Relaxed structures: CO2

The crystal structure of CO2 at 4 GPa was changed from P42/mnm to fluorite or anatase. The composition was held, and the atoms and the lattice relaxed at 4 GPa within each structure's symmetry.

CO2 (P42/mnm), at 4 GPa, relaxed in r2SCAN+rVV10 (VASP):
{"group": "P4_2/mnm", "cell": {"a": 3.867, "c": 4.423}, "sites": [["C", "2a", 0, 0, 0], ["O", "4f", 0.2131, 0.2131, 0]]}

CO2 (P42/mnm), at 4 GPa, relaxed in rev-vdW-DF2 (Quantum ESPRESSO):
{"group": "P4_2/mnm", "cell": {"a": 3.924, "c": 4.46}, "sites": [["C", "2a", 0, 0, 0], ["O", "4f", 0.2103, 0.2103, 0]]}

CO2 (P42/mnm), at 4 GPa, relaxed in LDA (GPAW):
{"group": "P4_2/mnm", "cell": {"a": 3.827, "c": 4.252}, "sites": [["C", "2a", 0, 0, 0], ["O", "4f", 0.2145, 0.2145, 0]]}

CO2 (P42/mnm), at 4 GPa, relaxed in BEEF-vdW (VASP):
{"group": "P4_2/mnm", "cell": {"a": 4.041, "c": 4.697}, "sites": [["C", "2a", 0, 0, 0], ["O", "4f", 0.2048, 0.2048, 0]]}

CO2 (Fm-3m), at 4 GPa, relaxed in r2SCAN+rVV10 (VASP):
{"group": "Fm-3m", "cell": {"a": 4.419}, "sites": [["C", "4a", 0, 0, 0], ["O", "8c", 0.25, 0.25, 0.25]]}

CO2 (Fm-3m), at 4 GPa, relaxed in rev-vdW-DF2 (Quantum ESPRESSO):
{"group": "Fm-3m", "cell": {"a": 4.451}, "sites": [["C", "4a", 0, 0, 0], ["O", "8c", 0.25, 0.25, 0.25]]}

CO2 (Fm-3m), at 4 GPa, relaxed in LDA (GPAW):
{"group": "Fm-3m", "cell": {"a": 4.351}, "sites": [["C", "4a", 0, 0, 0], ["O", "8c", 0.25, 0.25, 0.25]]}

CO2 (Fm-3m), at 4 GPa, relaxed in BEEF-vdW (VASP):
{"group": "Fm-3m", "cell": {"a": 4.503}, "sites": [["C", "4a", 0, 0, 0], ["O", "8c", 0.25, 0.25, 0.25]]}
